Crystal record: HfPtS2Se2 (Cm)

HfPtS2Se2 was derived from TiPtS2Se2 (Cm; itself made from PtSe2 by substitution) by replacing Ti by Hf.

Structure relaxed by rev-vdW-DF2 in the program VASP. Also run on that structure: the hybrid HSE03 (VASP).

Computing times, on virtual CPUs of a shared Intel Xeon server
Method | k-points | One run
rev-vdW-DF2 (VASP) | 8×5×8 | 2.4 min on 1 CPU
HSE03 (VASP) | 4×3×4 | 4.1 min on 4 CPUs
One run is the wall time to compute the 6-atom cell from scratch, at fixed geometry with those k-points, plus any analysis of its bands, orbitals and charges, which differs between methods.

The cell's proportions changed by 25% as it relaxed. Spin-orbit coupling is left out of the properties listed below, though the crystal holds Pt. The formation energy's elemental references include the S8 molecule. For the thermal conductivity, force constants were fitted to randomly displaced supercells, with k-meshes of their own, for the phonons' Boltzmann equation with three-phonon, four-phonon and isotope scattering. The crystal is perfect, ordered and at its 0 K volume, and conduction by electrons is left out. With PBEsol, half of 51 measured crystals came within a fifth and nine in ten within a factor of 1.7, not counting the softest and most anharmonic, for which no value is given. In three layered crystals, PBE+D3 came within 35% along the layers and up to twice too high across them. A random alloy can conduct several times less than an ordered one. A learned potential lacks long-range dipole forces, and is typically 10 to 25% from DFT.

data_HfPtS2Se2
_symmetry_space_group_name_H-M 'Cm'
_symmetry_Int_Tables_number 8
_cell_length_a 12.159
_cell_length_b 3.652
_cell_length_c 6.01
_cell_angle_alpha 90
_cell_angle_beta 101.92
_cell_angle_gamma 90
loop_
_atom_site_label
_atom_site_fract_x
_atom_site_fract_y
_atom_site_fract_z
S1 0.1323 0 0.4144
S2 0.6128 0 0.8687
Hf1 0.0072 0 0.0406
Se1 0.3591 0 0.1031
Se2 0.8842 0 0.5924
Pt1 0.5044 0 0.4808

Property | rev-vdW-DF2 | HSE03
Band gap (eV) | 0.49 | 0.97
Formation energy (eV/atom) | −0.916 | n/a
Volume per atom (Å³) | 21.76 | n/a
Mean lattice thermal conductivity at 300 K (W/(m K)) | 7.5 | n/a

In rev-vdW-DF2 the gap is indirect; the valence edge is mainly Se p and S p; the conduction edge is mainly Pt d and Se p. The machine-learned potential PET-MAD-S 1.6+D3(BJ) disagrees on the mean lattice thermal conductivity at 300 K, giving 4.9 W/(m K).

At 0 K, rev-vdW-DF2 finds no imaginary vibration at the zone centre.